Relaxed structures: WB2

The amount of Au in WB2 was varied, by putting it in place of one W atom in cells of 48 and 12 atoms. In each cell the atoms and the lattice relaxed.

Au substituting for W in WB2 (P63/mmc), 6.25% Au, relaxed in r2SCAN:
{"group": "P3m1", "cell": {"a": 6.034, "c": 14.062}, "sites": [["Au", "1a", 0, 0, 0.6048], ["B", "1a", 0, 0, 0.0236], ["B", "1a", 0, 0, 0.247], ["B", "1a", 0, 0, 0.4587], ["B", "1b", "1/3", "2/3", 0.248], ["B", "1b", "1/3", "2/3", 0.7519], ["B", "1c", "2/3", "1/3", 0.5262], ["B", "1c", "2/3", "1/3", 0.7539], ["B", "1c", "2/3", "1/3", 0.9792], ["B", "3d", 0.1665, 0.3329, 0.7537], ["B", "3d", 0.1672, 0.3344, 0.9784], ["B", "3d", 0.1766, 0.3533, 0.5186], ["B", "3d", 0.3283, 0.1641, 0.7511], ["B", "3d", 0.3331, 0.1666, 0.2493], ["B", "3d", 0.5001, 0.0003, 0.0246], ["B", "3d", 0.5002, 0.0004, 0.2504], ["B", "3d", 0.5014, 0.0029, 0.4786], ["W", "1a", 0, 0, 0.8647], ["W", "1c", "2/3", "1/3", 0.1376], ["W", "1c", "2/3", "1/3", 0.3662], ["W", "3d", 0.0059, 0.5029, 0.8684], ["W", "3d", 0.1653, 0.3306, 0.3627], ["W", "3d", 0.1668, 0.3337, 0.1365], ["W", "3d", 0.5007, 0.0014, 0.6404]]}

Au substituting for W in WB2 (P63/mmc), 6.25% Au, relaxed in PBEsol:
{"group": "P3m1", "cell": {"a": 6.013, "c": 14.03}, "sites": [["Au", "1a", 0, 0, 0.6064], ["B", "1a", 0, 0, 0.0238], ["B", "1a", 0, 0, 0.2473], ["B", "1a", 0, 0, 0.4595], ["B", "1b", "1/3", "2/3", 0.248], ["B", "1b", "1/3", "2/3", 0.7519], ["B", "1c", "2/3", "1/3", 0.526], ["B", "1c", "2/3", "1/3", 0.7534], ["B", "1c", "2/3", "1/3", 0.9788], ["B", "3d", 0.1665, 0.333, 0.7536], ["B", "3d", 0.1671, 0.3342, 0.9782], ["B", "3d", 0.1761, 0.3521, 0.519], ["B", "3d", 0.3285, 0.1642, 0.7511], ["B", "3d", 0.3331, 0.1666, 0.2494], ["B", "3d", 0.5001, 0.0003, 0.0247], ["B", "3d", 0.5002, 0.0003, 0.2504], ["B", "3d", 0.5014, 0.0029, 0.4783], ["W", "1a", 0, 0, 0.8648], ["W", "1c", "2/3", "1/3", 0.1375], ["W", "1c", "2/3", "1/3", 0.3659], ["W", "3d", 0.0052, 0.5026, 0.8681], ["W", "3d", 0.1655, 0.3311, 0.3628], ["W", "3d", 0.1668, 0.3335, 0.1365], ["W", "3d", 0.5005, 0.001, 0.64]]}

Au substituting for W in WB2 (P63/mmc), 6.25% Au, relaxed in r2SCAN+SOC:
{"group": "P3m1", "cell": {"a": 6.027, "c": 14.079}, "sites": [["Au", "1a", 0, 0, 0.6044], ["B", "1a", 0, 0, 0.0236], ["B", "1a", 0, 0, 0.2471], ["B", "1a", 0, 0, 0.4585], ["B", "1b", "1/3", "2/3", 0.2479], ["B", "1b", "1/3", "2/3", 0.752], ["B", "1c", "2/3", "1/3", 0.5258], ["B", "1c", "2/3", "1/3", 0.754], ["B", "1c", "2/3", "1/3", 0.9793], ["B", "3d", 0.1665, 0.333, 0.7538], ["B", "3d", 0.1671, 0.3342, 0.9787], ["B", "3d", 0.1764, 0.3527, 0.5185], ["B", "3d", 0.3285, 0.1643, 0.7514], ["B", "3d", 0.3332, 0.1666, 0.2494], ["B", "3d", 0.5002, 0.0004, 0.0247], ["B", "3d", 0.5002, 0.0004, 0.2503], ["B", "3d", 0.5014, 0.0028, 0.4785], ["W", "1a", 0, 0, 0.8651], ["W", "1c", "2/3", "1/3", 0.1375], ["W", "1c", "2/3", "1/3", 0.3662], ["W", "3d", 0.0059, 0.5029, 0.8687], ["W", "3d", 0.1656, 0.3311, 0.3627], ["W", "3d", 0.1668, 0.3337, 0.1365], ["W", "3d", 0.5007, 0.0013, 0.6398]]}

Au substituting for W in WB2 (P63/mmc), 6.25% Au, relaxed in HSE06:
{"group": "P3m1", "cell": {"a": 6.023, "c": 13.996}, "sites": [["Au", "1a", 0, 0, 0.6062], ["B", "1a", 0, 0, 0.0237], ["B", "1a", 0, 0, 0.2468], ["B", "1a", 0, 0, 0.4593], ["B", "1b", "1/3", "2/3", 0.2482], ["B", "1b", "1/3", "2/3", 0.7514], ["B", "1c", "2/3", "1/3", 0.5267], ["B", "1c", "2/3", "1/3", 0.7538], ["B", "1c", "2/3", "1/3", 0.9789], ["B", "3d", 0.1665, 0.333, 0.7535], ["B", "3d", 0.1674, 0.3347, 0.9778], ["B", "3d", 0.1764, 0.3528, 0.5189], ["B", "3d", 0.3276, 0.1638, 0.7505], ["B", "3d", 0.333, 0.1665, 0.2492], ["B", "3d", 0.5001, 0.0002, 0.2506], ["B", "3d", 0.5001, 0.0003, 0.0248], ["B", "3d", 0.5016, 0.0031, 0.4784], ["W", "1a", 0, 0, 0.8641], ["W", "1c", "2/3", "1/3", 0.138], ["W", "1c", "2/3", "1/3", 0.3664], ["W", "3d", 0.0067, 0.5033, 0.8681], ["W", "3d", 0.1646, 0.3292, 0.3627], ["W", "3d", 0.167, 0.3339, 0.1366], ["W", "3d", 0.5008, 0.0017, 0.6409]]}

Au substituting for W in WB2 (P63/mmc), 6.25% Au, relaxed in HISS:
{"group": "P3m1", "cell": {"a": 6.002, "c": 13.94}, "sites": [["Au", "1a", 0, 0, 0.6064], ["B", "1a", 0, 0, 0.0237], ["B", "1a", 0, 0, 0.2468], ["B", "1a", 0, 0, 0.4593], ["B", "1b", "1/3", "2/3", 0.2483], ["B", "1b", "1/3", "2/3", 0.7511], ["B", "1c", "2/3", "1/3", 0.5267], ["B", "1c", "2/3", "1/3", 0.754], ["B", "1c", "2/3", "1/3", 0.979], ["B", "3d", 0.1665, 0.3331, 0.7535], ["B", "3d", 0.1674, 0.3349, 0.9779], ["B", "3d", 0.1764, 0.3527, 0.5187], ["B", "3d", 0.3276, 0.1638, 0.7504], ["B", "3d", 0.333, 0.1665, 0.2492], ["B", "3d", 0.5001, 0.0002, 0.2506], ["B", "3d", 0.5001, 0.0003, 0.0248], ["B", "3d", 0.5016, 0.0032, 0.4784], ["W", "1a", 0, 0, 0.864], ["W", "1c", "2/3", "1/3", 0.1383], ["W", "1c", "2/3", "1/3", 0.3663], ["W", "3d", 0.0071, 0.5035, 0.8681], ["W", "3d", 0.1645, 0.3289, 0.3625], ["W", "3d", 0.167, 0.334, 0.1368], ["W", "3d", 0.5009, 0.0018, 0.6411]]}

Au substituting for W in WB2 (P63/mmc), 25% Au, relaxed in r2SCAN:
12
Lattice="3.0027 0.0035 0.1557 -1.4983 2.6024 -0.1557 0.7656 -0.442 14.7249" pbc="T T T"
B 0.22 1.608 0.391
W 1.638 0.789 2.08
B 0.055 1.703 3.582
B 3.056 -0.03 3.768
W 1.469 0.886 5.325
B -0.11 1.798 6.747
B 1.361 0.948 7.443
Au -0.22 1.859 8.981
B -0.318 1.919 11.24
B 2.685 0.185 11.412
W 1.1 1.1 12.92
B 2.519 0.28 14.596

Au substituting for W in WB2 (P63/mmc), 25% Au, relaxed in PBEsol:
12
Lattice="2.9941 0.0033 0.1544 -1.4942 2.5946 -0.1542 0.7615 -0.4389 14.6366" pbc="T T T"
B 0.218 1.603 0.388
W 1.633 0.786 2.071
B 0.055 1.697 3.569
B 3.048 -0.031 3.751
W 1.466 0.883 5.299
B -0.109 1.792 6.711
B 1.358 0.945 7.425
Au -0.22 1.856 8.934
B -0.322 1.916 11.169
B 2.674 0.186 11.311
W 1.094 1.099 12.829
B 2.509 0.281 14.499

Au substituting for W in WB2 (P63/mmc), 25% Au, relaxed in r2SCAN+SOC:
12
Lattice="3.0014 0.0031 0.1545 -1.498 2.6009 -0.155 0.7602 -0.4414 14.7124" pbc="T T T"
B 0.219 1.606 0.387
W 1.637 0.788 2.077
B 0.054 1.701 3.583
B 3.055 -0.031 3.766
W 1.469 0.885 5.327
B -0.11 1.797 6.745
B 1.361 0.947 7.446
Au -0.22 1.86 8.97
B -0.326 1.918 11.224
B 2.675 0.185 11.394
W 1.092 1.099 12.906
B 2.511 0.28 14.582

Au substituting for W in WB2 (P63/mmc), 25% Au, relaxed in HSE06:
12
Lattice="2.9957 0.0024 0.1535 -1.4958 2.5957 -0.1527 0.7561 -0.432 14.6703" pbc="T T T"
B 0.216 1.605 0.393
W 1.633 0.787 2.07
B 0.054 1.698 3.566
B 3.049 -0.031 3.754
W 1.467 0.883 5.311
B -0.108 1.792 6.727
B 1.361 0.944 7.416
Au -0.221 1.858 8.96
B -0.333 1.927 11.214
B 2.665 0.196 11.344
W 1.085 1.109 12.871
B 2.503 0.289 14.536

Au substituting for W in WB2 (P63/mmc), 25% Au, relaxed in HISS:
12
Lattice="2.9849 0.0024 0.1527 -1.4905 2.5856 -0.1511 0.7517 -0.4251 14.6242" pbc="T T T"
B 0.215 1.6 0.39
W 1.626 0.785 2.064
B 0.054 1.692 3.554
B 3.038 -0.031 3.743
W 1.462 0.877 5.294
B -0.108 1.783 6.71
B 1.357 0.938 7.386
Au -0.221 1.855 8.937
B -0.335 1.928 11.184
B 2.654 0.204 11.302
W 1.078 1.112 12.832
B 2.491 0.295 14.493
